Computed properties of Ca2FeIr4Ge3 (P-4m2)

The starting structure is a calculated one from the Alexandria database (agm004512435).

Structure relaxed by r2SCAN in the program VASP. Also run on that structure: PBEsol+SOC (VASP). Relaxed separately: PBEsol (VASP) and the machine-learned potential PET-OMat-S.

Computing times, on virtual CPUs of a shared Intel Xeon server
Method | k-points | One run
r2SCAN (VASP) | 8×8×3 | not given
r2SCAN (GPAW) | 8×8×3 | 4.7 min on 8 CPUs
PBEsol (VASP) | 8×8×3 | not given
PBEsol+SOC (VASP) | 8×8×3 | not given
v2-sregTM (VASP) | 8×8×3 | not given
LAK (VASP) | 8×8×3 | not given
PET-OMat-S | n/a | under 1 s on 1 CPU
PBEsol+DMFT (w2dynamics) | 8×8×4 | not given
One run is the wall time to compute the 10-atom cell from scratch, at fixed geometry with those k-points, plus any analysis of its bands, orbitals and charges, which differs between methods. DMFT's k-points and times are for primitive cells, which can have fewer atoms, and one run covers its bands and all the iterations of its loop.

r2SCAN tends to overstate a metal's moments. The density of states is a broadened average over interpolated bands, and can be 20% or more from the value at the Fermi level itself. The spins were started parallel, and another order may lie lower.

The crystal is tetragonal (P-4m2). Its primitive cell in JSON:
{"lattice_angstrom": [[4.1451, 0.0, 0.0], [0.0, 4.1451, 0.0], [0.0, 0.0, 10.3535]], "species": ["Ca", "Ca", "Fe", "Ge", "Ge", "Ge", "Ir", "Ir", "Ir", "Ir"], "fractional": [[0.0, 0.5, 0.2509], [0.5, 0.0, 0.7491], [0.0, 0.0, 0.0], [0.5, 0.5, 0.0], [0.0, 0.5, 0.6296], [0.5, 0.0, 0.3704], [0.5, 0.5, 0.5], [0.0, 0.0, 0.5], [0.0, 0.5, 0.8672], [0.5, 0.0, 0.1328]]}

Formation energy (eV/atom): r2SCAN gives −0.631, PBEsol gives −0.524, PET-OMat-S gives −0.536
Spin moment per atom (μB): r2SCAN gives 0.36, PBEsol gives 0.30, PBEsol+SOC gives 0.31
Volume per atom (Å³): r2SCAN gives 17.79, PBEsol gives 17.43, PET-OMat-S gives 18.07
Bulk modulus (GPa): PET-OMat-S gives 136
Density of states at E_F (states/eV per atom): r2SCAN gives 0.48, PBEsol gives 0.57, PBEsol+SOC gives 0.58

It has no band gap in r2SCAN, and the states at the Fermi level are mainly Ir d and Fe d. Dynamical mean-field theory (PBEsol+DMFT in w2dynamics; U = 6.6 eV and J = 0.82 eV on Fe d) describes the paramagnet at 600 K. Such results depend on U and J. The paramagnet is a bad metal, in which d electrons of Fe scatter too strongly to form quasiparticles, so it has no mass enhancement. It has unscreened d moments of up to 2.5 μB.

At 0 K, PET-OMat-S finds no imaginary vibration in a supercell of 40 atoms.